Computed properties of Cd3HgS2Se2 (P3m1)

Cd3HgS2Se2 was derived from Cd3ZnS2Se2 (P3m1; itself made from CdS by substitution) by replacing Zn by Hg.

How was it computed?
r2SCAN: meta-GGA DFT (our DFT code), gave the structure
HSE06: hybrid DFT (our DFT code), at the r2SCAN geometry

Computing times, on virtual CPUs of a shared AMD EPYC server
Method | k-points | One run
r2SCAN (our DFT code) | 8×8×2 | 63 s on 1 CPU
GLLB-SC (GPAW) | 8×8×2 | not given
DD-RSH-CAM (VASP) | 4×4×1 | not given
HSE06 (our DFT code) | 4×4×1 | 49 s on 1 CPU
One run is the wall time to compute the 8-atom cell from scratch, at fixed geometry with those k-points, plus any analysis of its bands, orbitals and charges, which differs between methods. One run of DD-RSH-CAM (VASP) leaves out the run for its permittivity.

Spin-orbit coupling is left out of the properties listed below, though the crystal holds Hg. The formation energy's elemental references include the S8 molecule. For the thermal conductivity, force constants were fitted to randomly displaced supercells, with k-meshes of their own, for the phonons' Boltzmann equation with three-phonon, four-phonon and isotope scattering. The crystal is perfect, ordered and at its 0 K volume, and conduction and scattering by electrons are left out. With r2SCAN or PBEsol, half of about 90 measured crystals came within a fifth and nine in ten within a factor of 2, not counting the softest and most anharmonic, for which no value is given. Heat that tunnels between modes is added, by Wigner's formula. Where a gap was too narrow for Born charges, long-range dipole forces are left out, which in tests changed a value by up to about 10%. Where vibrations are sensitive to thermal motion, as here, PBEsol has typically come out a sixth too low. A random alloy can conduct several times less than an ordered one, and tens of times less if its masses differ widely. A learned potential lacks long-range dipole forces, and is typically 10 to 25% from DFT.

Where are the atoms?
The crystal is trigonal (P3m1). Its primitive cell in JSON:
{"lattice_angstrom": [[4.2598, 0.0, 0.0], [-2.1299, 3.6891, 0.0], [0.0, 0.0, 13.8762]], "species": ["S", "S", "Hg", "Se", "Se", "Cd", "Cd", "Cd"], "fractional": [[0.6667, 0.3333, 0.445], [0.3333, 0.6667, 0.6839], [0.3333, 0.6667, 0.0015], [0.3333, 0.6667, 0.1938], [0.6667, 0.3333, 0.9306], [0.6667, 0.3333, 0.2611], [0.6667, 0.3333, 0.7383], [0.3333, 0.6667, 0.4998]]}

What does the calculation predict?
Property | Method and value
Band gap (eV) | r2SCAN gives 0.50, HSE06 gives 0.98
Formation energy (eV/atom) | r2SCAN gives −0.657
Volume per atom (Å³) | r2SCAN gives 27.26
Mean lattice thermal conductivity at 300 K (W/(m K)) | r2SCAN gives 1.65

In r2SCAN the gap is direct; the valence edge is mainly Se p. PBEsol+D3 in the program GPAW disagrees on the band gap, giving 0.05 eV. PBEsol in our DFT code disagrees on the band gap, giving 0.05 eV.

What is known of its stability?
At 0 K, r2SCAN finds no imaginary vibration at the zone centre.